Crystal record: Y2Mn2CSi2 (C2/m)

The starting structure is a calculated one from the Open Quantum Materials Database.

VASP relaxed the cell in PBEsol, with PBE PAW potentials (C, Si, Mn_pv, Y_sv), a 520 eV cutoff, Gaussian smearing of 0.1 eV. That geometry also served for r2SCAN (VASP) and MS-PBEl (VASP).

Computing times, on virtual CPUs of a shared AMD EPYC server
Method | k-points | One run
PBEsol (VASP) | 11×11×8 | 14 min on 16 CPUs
r2SCAN (VASP) | 11×11×8 | 42 min on 16 CPUs
MS-PBEl (VASP) | 11×11×8 | 15 min on 16 CPUs
One run is the wall time to compute the 7-atom cell from scratch, at fixed geometry with those k-points, plus any analysis of its bands, orbitals and charges, which differs between methods.

The formation energy's elemental references include diamond-cubic C and antiferromagnetic fcc Mn. MS-PBEl is a meta-GGA “made simple”, meant for molecules on metals. The density of states is a broadened average over interpolated bands, and can be 20% or more from the value at the Fermi level itself. The spins were started parallel.

The crystal is monoclinic (C2/m). Its primitive cell in extended XYZ format, in Å:
7
Lattice="5.2522 -1.911 -0.0149 5.2522 1.911 -0.0149 -4.1781 0 5.329" pbc="T T T"
C 0 0 0
Si -1.34 0 3.743
Si 7.666 0 1.556
Mn 1.748 0 0.464
Mn 4.578 0 4.835
Y 1.616 0 3.74
Y 4.71 0 1.559

Formation energy (eV/atom): PBEsol gives −0.713
Spin moment per atom (μB): PBEsol gives 0.13, r2SCAN gives 0.40, MS-PBEl gives 0.31
Volume per atom (Å³): PBEsol gives 15.25
Density of states at E_F (states/eV per atom): PBEsol gives 0.70, r2SCAN gives 0.50, MS-PBEl gives 0.56

It has no band gap in PBEsol, and the states at the Fermi level are mainly Mn d.